Relaxed structures: Y2GaSn2As

Films of Y2GaSn2As with (010) faces were cut to different thicknesses. Each has the bulk's composition, and bare surfaces. Indices refer to the conventional cell of the ordered crystal (Amm2). The in-plane lattice was held at the bulk's, and all atoms relaxed.

The (010) surface of Y2GaSn2As (Amm2), 4.4 Å film, relaxed in PBE (VASP):
12
Lattice="10.6658 0 0 0 6.1676 0 0 0 15.2075" pbc="T T F"
Sn 4.619 1.653 6.215
Sn 4.619 4.515 6.215
As 9.847 3.084 6.327
Y 9.574 0 6.354
Ga 6.755 0 7.111
Y 1.917 3.084 7.577
Y 7.25 3.084 7.631
Ga 1.422 0 8.097
Y 4.242 0 8.854
As 4.514 3.084 8.881
Sn 9.952 1.653 8.992
Sn 9.952 4.515 8.992

The (010) surface of Y2GaSn2As (Amm2), 6.6 Å film, relaxed in PBE (VASP):
18
Lattice="10.6658 0 0 0 6.1676 0 0 0 17.415" pbc="T T F"
Ga 1.336 0 6.329
Sn 5.307 1.522 6.444
Sn 5.307 4.646 6.444
As 9.35 3.084 6.467
Y 1.801 3.084 6.635
Y 8.832 0 6.689
Y 3.293 0 8.707
Ga 6.573 0 8.707
Sn 0.073 1.519 8.707
As 4.029 3.084 8.707
Y 7.417 3.084 8.707
Sn 0.073 4.649 8.707
Y 8.832 0 10.726
Y 1.801 3.084 10.78
As 9.35 3.084 10.948
Sn 5.307 1.522 10.971
Sn 5.307 4.646 10.971
Ga 1.336 0 11.086

The (010) surface of Y2GaSn2As (Amm2), 8.8 Å film, relaxed in PBE (VASP):
24
Lattice="10.6658 0 0 0 6.1676 0 0 0 19.6224" pbc="T T F"
Ga 1.942 0 6.423
Sn 4.613 1.529 6.405
Sn 4.613 4.639 6.405
As 9.406 3.084 6.458
Y 1.644 3.084 6.65
Y 9.53 0 6.76
Ga 6.599 0 8.091
Y 7.083 3.084 8.222
As 3.807 3.084 8.796
Sn 0.377 1.529 8.967
Sn 0.377 4.638 8.967
Y 3.339 0 9.25
Y 8.671 0 10.373
Sn 5.71 1.529 10.656
Sn 5.71 4.638 10.656
As 9.14 3.084 10.827
Y 1.75 3.084 11.401
Ga 1.266 0 11.531
Y 4.197 0 12.862
Y 6.977 3.084 12.973
Ga 7.275 0 13.199
Sn 9.946 1.529 13.217
As 4.073 3.084 13.164
Sn 9.946 4.639 13.217
